Relaxed structures: CoFe

The outermost plane of Fe on both faces of a (010) film of CoFe was replaced by Al, Mn or Ru. The film has 8 atoms in its cell. They relaxed, at the in-plane lattice that an earlier step gave it.

A (010) film of CoFe, about 8 Å thick ({110} on the underlying cubic axes), spin-polarized, relaxed in PBEsol (Quantum ESPRESSO):
8
Lattice="3.9427 0 0 0 2.783 0 0 0 18.9627" pbc="T T F"
Fe 1.971 0 6.437
Co 0 1.392 6.593
Co 0 0 8.476
Fe 1.971 1.392 8.477
Fe 1.971 0 10.486
Co 0 1.392 10.486
Co 0 0 12.37
Fe 1.971 1.392 12.526

A (010) film of CoFe, about 8 Å thick ({110} on the underlying cubic axes), with Al for the outermost Fe, spin-polarized, relaxed in PBEsol (Quantum ESPRESSO):
8
Lattice="3.9427 0 0 0 2.783 0 0 0 19.0921" pbc="T T F"
Al 1.971 0 6.388
Co 0 1.392 6.661
Co 0 0 8.554
Fe 1.971 1.392 8.575
Fe 1.971 0 10.517
Co 0 1.392 10.538
Co 0 0 12.431
Al 1.971 1.392 12.704

A (010) film of CoFe, about 8 Å thick ({110} on the underlying cubic axes), with Mn for the outermost Fe, spin-polarized, relaxed in PBEsol (Quantum ESPRESSO):
8
Lattice="3.9427 0 0 0 2.783 0 0 0 19.0921" pbc="T T F"
Mn 1.971 0 6.433
Co 0 1.392 6.677
Co 0 0 8.543
Fe 1.971 1.392 8.559
Fe 1.971 0 10.533
Co 0 1.392 10.549
Co 0 0 12.415
Mn 1.971 1.392 12.659

A (010) film of CoFe, about 8 Å thick ({110} on the underlying cubic axes), with Ru for the outermost Fe, spin-polarized, relaxed in PBEsol (Quantum ESPRESSO):
8
Lattice="3.9427 0 0 0 2.783 0 0 0 19.0921" pbc="T T F"
Ru 1.971 0 6.471
Co 0 1.392 6.606
Co 0 0 8.543
Fe 1.971 1.392 8.545
Fe 1.971 0 10.547
Co 0 1.392 10.549
Co 0 0 12.486
Ru 1.971 1.392 12.621
